Relaxed structures: LaYNb2O8

Biaxial strain was applied to LaYNb2O8 in the (100) plane. Positive strain is tensile. Indices refer to the conventional cell of the ordered crystal (P2). The atoms and the rest of the lattice relaxed, so that the only stress is the imposed one.

LaYNb2O8 (P2), -0.75% biaxial strain in the (100) plane, relaxed in r2SCAN (VASP) (doubtful: the result may have an error that comes from the set-up or the analysis):
{"group": "P2", "cell": {"a": 5.228, "b": 5.534, "c": 5.369, "beta": 95.85}, "sites": [["La", "1b", 0, 0.2389, 0.5], ["Nb", "1c", 0.5, 0.3038, 0], ["Nb", "1d", 0.5, 0.6981, 0.5], ["O", "2e", 0.2577, 0.9071, 0.3438], ["O", "2e", 0.2578, 0.0818, 0.862], ["O", "2e", 0.2687, 0.5666, 0.7382], ["O", "2e", 0.2729, 0.4446, 0.2303], ["Y", "1a", 0, 0.7591, 0]]}

LaYNb2O8 (P2), -0.75% biaxial strain in the (100) plane, relaxed in PBEsol (VASP) (doubtful: the result may have an error that comes from the set-up or the analysis):
{"group": "P2", "cell": {"a": 5.209, "b": 5.49, "c": 5.335, "beta": 96.31}, "sites": [["La", "1b", 0, 0.2387, 0.5], ["Nb", "1c", 0.5, 0.3061, 0], ["Nb", "1d", 0.5, 0.6962, 0.5], ["O", "2e", 0.2557, 0.9087, 0.3453], ["O", "2e", 0.256, 0.0804, 0.8639], ["O", "2e", 0.2688, 0.5648, 0.7398], ["O", "2e", 0.2722, 0.446, 0.2319], ["Y", "1a", 0, 0.7593, 0]]}

LaYNb2O8 (P2), +0.75% biaxial strain in the (100) plane, relaxed in r2SCAN (VASP) (doubtful: the result may have an error that comes from the set-up or the analysis):
{"group": "P2", "cell": {"a": 5.168, "b": 5.617, "c": 5.451, "beta": 95.85}, "sites": [["La", "1b", 0, 0.2374, 0.5], ["Nb", "1c", 0.5, 0.306, 0], ["Nb", "1d", 0.5, 0.6958, 0.5], ["O", "2e", 0.2569, 0.0864, 0.8627], ["O", "2e", 0.2574, 0.9029, 0.3441], ["O", "2e", 0.2668, 0.5683, 0.7373], ["O", "2e", 0.2717, 0.4429, 0.2298], ["Y", "1a", 0, 0.76, 0]]}

LaYNb2O8 (P2), +0.75% biaxial strain in the (100) plane, relaxed in PBEsol (VASP) (doubtful: the result may have an error that comes from the set-up or the analysis):
{"group": "P2", "cell": {"a": 5.149, "b": 5.573, "c": 5.415, "beta": 96.37}, "sites": [["La", "1b", 0, 0.237, 0.5], ["Nb", "1c", 0.5, 0.3089, 0], ["Nb", "1d", 0.5, 0.6933, 0.5], ["O", "2e", 0.2549, 0.0853, 0.8651], ["O", "2e", 0.2552, 0.9042, 0.3459], ["O", "2e", 0.2669, 0.5662, 0.7394], ["O", "2e", 0.271, 0.4445, 0.2319], ["Y", "1a", 0, 0.7605, 0]]}

LaYNb2O8 (P2), +1.5% biaxial strain in the (100) plane, relaxed in r2SCAN (VASP) (doubtful: the result may have an error that comes from the set-up or the analysis):
{"group": "P2", "cell": {"a": 5.138, "b": 5.659, "c": 5.491, "beta": 95.82}, "sites": [["La", "1b", 0, 0.2367, 0.5], ["Nb", "1c", 0.5, 0.3068, 0], ["Nb", "1d", 0.5, 0.695, 0.5], ["O", "2e", 0.2565, 0.0886, 0.8626], ["O", "2e", 0.2573, 0.9008, 0.3437], ["O", "2e", 0.2658, 0.5693, 0.7367], ["O", "2e", 0.271, 0.442, 0.2294], ["Y", "1a", 0, 0.7604, 0]]}

LaYNb2O8 (P2), +1.5% biaxial strain in the (100) plane, relaxed in PBEsol (VASP) (doubtful: the result may have an error that comes from the set-up or the analysis):
{"group": "P2", "cell": {"a": 5.119, "b": 5.615, "c": 5.455, "beta": 96.37}, "sites": [["La", "1b", 0, 0.2362, 0.5], ["Nb", "1c", 0.5, 0.31, 0], ["Nb", "1d", 0.5, 0.6921, 0.5], ["O", "2e", 0.2544, 0.0877, 0.8652], ["O", "2e", 0.255, 0.902, 0.3459], ["O", "2e", 0.2661, 0.5672, 0.7391], ["O", "2e", 0.2704, 0.4435, 0.2318], ["Y", "1a", 0, 0.761, 0]]}

LaYNb2O8 (P2), +1.5% biaxial strain in the (100) plane, other dimensions held, relaxed in r2SCAN (VASP) (doubtful: the result may have an error that comes from the set-up or the analysis):
{"group": "P2", "cell": {"a": 5.198, "b": 5.659, "c": 5.491, "beta": 95.95}, "sites": [["La", "1b", 0, 0.2375, 0.5], ["Nb", "1c", 0.5, 0.3073, 0], ["Nb", "1d", 0.5, 0.6943, 0.5], ["O", "2e", 0.2567, 0.0899, 0.8637], ["O", "2e", 0.2572, 0.8995, 0.3451], ["O", "2e", 0.2674, 0.5697, 0.7381], ["O", "2e", 0.2734, 0.4411, 0.2313], ["Y", "1a", 0, 0.7603, 0]]}

LaYNb2O8 (P2), +1.5% biaxial strain in the (100) plane, other dimensions held, relaxed in PBEsol (VASP) (doubtful: the result may have an error that comes from the set-up or the analysis):
{"group": "P2", "cell": {"a": 5.18, "b": 5.615, "c": 5.455, "beta": 96.45}, "sites": [["La", "1b", 0, 0.237, 0.5], ["Nb", "1c", 0.5, 0.3103, 0], ["Nb", "1d", 0.5, 0.6917, 0.5], ["O", "2e", 0.2545, 0.0889, 0.8664], ["O", "2e", 0.2547, 0.9008, 0.3475], ["O", "2e", 0.2677, 0.5675, 0.7403], ["O", "2e", 0.2727, 0.4428, 0.2334], ["Y", "1a", 0, 0.761, 0]]}
